Computed properties of Sc2ZrRu3Si3 (Amm2)

Sc2ZrRu3Si3 was derived from Sc2TiRu3Si3 (Amm2) by replacing Ti by Zr.

How was it computed?
Our DFT code relaxed the cell in r2SCAN, with our DFT code's soft PAW datasets, plane waves to 500 eV, Gaussian smearing of 0.1 eV. A copy was also relaxed with the hybrid HSE06 (our DFT code) and PBEsol (our DFT code).

Computing times, on virtual CPUs of a shared AMD EPYC server
Method | k-points | One run
r2SCAN (our DFT code) | 9×5×5 | 80 s on 1 CPU
PBEsol (our DFT code) | 9×5×5 | 47 s on 1 CPU
mBEEF (VASP) | 9×5×5 | not given
LAK (VASP) | 9×5×5 | not given
HSE06 (our DFT code) | 9×5×5 | 3.2 min on 4 CPUs
One run is the wall time to compute the 9-atom cell from scratch, at fixed geometry with those k-points, plus any analysis of its bands, orbitals and charges, which differs between methods.

The resistivity is only the part that phonons cause in a perfect, ordered crystal, by the Boltzmann equation with harmonic phonons and no thermal expansion. In tests, half of 74 compounds measured 1.1 to 2 times r2SCAN's value, or 1.2 to 2.1 times PBEsol's, in part from their defects. A quarter measured more, carbides often several times as much, and a few about a third less than was computed. The mean over directions is the inverse of the mean conductivity, and is near a polycrystal's value. HSE06 tends to make a metal's bands too wide and its moments too large, so a GGA is often nearer to measurement.

Where are the atoms?
The crystal is orthorhombic (Amm2). Its primitive cell in extended XYZ format, in Å:
9
Lattice="3.4666 0 0 0 5.8992 3.4208 0 -5.8992 3.4208" pbc="T T T"
Si 0 0 5.446
Si 1.733 1.994 2.017
Si 1.733 -1.994 2.017
Sc 0 -3.509 3.417
Sc 0 3.509 3.417
Zr 0 0 2.648
Ru 1.733 0 0.298
Ru 1.733 1.456 4.584
Ru 1.733 -1.456 4.584

What is known of its stability?
At 0 K, r2SCAN finds no imaginary vibration in a supercell of 144 atoms.

What does the calculation predict?
Formation energy (eV/atom): r2SCAN gives −0.988, HSE06 gives −1.099, PBEsol gives −0.969
Volume per atom (Å³): r2SCAN gives 15.55, HSE06 gives 15.34, PBEsol gives 15.25
Resistivity from phonons at 300 K (mean over directions), in μΩ cm: r2SCAN gives 55.2, PBEsol gives 43.7
Bulk modulus (GPa): PBEsol gives 182

It has no band gap in r2SCAN. It has none in HSE06 either.